Relaxed structures: AuIn2

In AuIn2, every In atom was replaced by Al or Ga. Each began in the structure of AuIn2, and the atoms and the lattice relaxed within its symmetry.

AuIn2 (Fm-3m), relaxed in revTPSS (VASP):
{"group": "Fm-3m", "cell": {"a": 6.539}, "sites": [["Au", "4a", 0, 0, 0], ["In", "8c", 0.25, 0.25, 0.25]]}

AuIn2 (Fm-3m), relaxed in revPBE (SIESTA):
{"group": "Fm-3m", "cell": {"a": 6.766}, "sites": [["Au", "4a", 0, 0, 0], ["In", "8c", 0.25, 0.25, 0.25]]}

AuAl2 (Fm-3m), relaxed in revTPSS (VASP):
{"group": "Fm-3m", "cell": {"a": 6.005}, "sites": [["Al", "8c", 0.25, 0.25, 0.25], ["Au", "4a", 0, 0, 0]]}

AuAl2 (Fm-3m), relaxed in revPBE (SIESTA):
{"group": "Fm-3m", "cell": {"a": 6.107}, "sites": [["Al", "8c", 0.25, 0.25, 0.25], ["Au", "4a", 0, 0, 0]]}

AuGa2 (Fm-3m), relaxed in PBEsol (Quantum ESPRESSO):
{"group": "Fm-3m", "cell": {"a": 6.081}, "sites": [["Au", "4a", 0, 0, 0], ["Ga", "8c", 0.25, 0.25, 0.25]]}

AuGa2 (Fm-3m), relaxed in revTPSS (VASP):
{"group": "Fm-3m", "cell": {"a": 6.082}, "sites": [["Au", "4a", 0, 0, 0], ["Ga", "8c", 0.25, 0.25, 0.25]]}

AuGa2 (Fm-3m), relaxed in revPBE (SIESTA):
{"group": "Fm-3m", "cell": {"a": 6.311}, "sites": [["Au", "4a", 0, 0, 0], ["Ga", "8c", 0.25, 0.25, 0.25]]}

AuAl2 (Fm-3m), held on the lattice of AuIn2, relaxed in revTPSS (VASP):
{"group": "Fm-3m", "cell": {"a": 6.539}, "sites": [["Al", "8c", 0.25, 0.25, 0.25], ["Au", "4a", 0, 0, 0]]}

AuAl2 (Fm-3m), held on the lattice of AuIn2, relaxed in revPBE (SIESTA):
{"group": "Fm-3m", "cell": {"a": 6.764}, "sites": [["Al", "8c", 0.25, 0.25, 0.25], ["Au", "4a", 0, 0, 0]]}
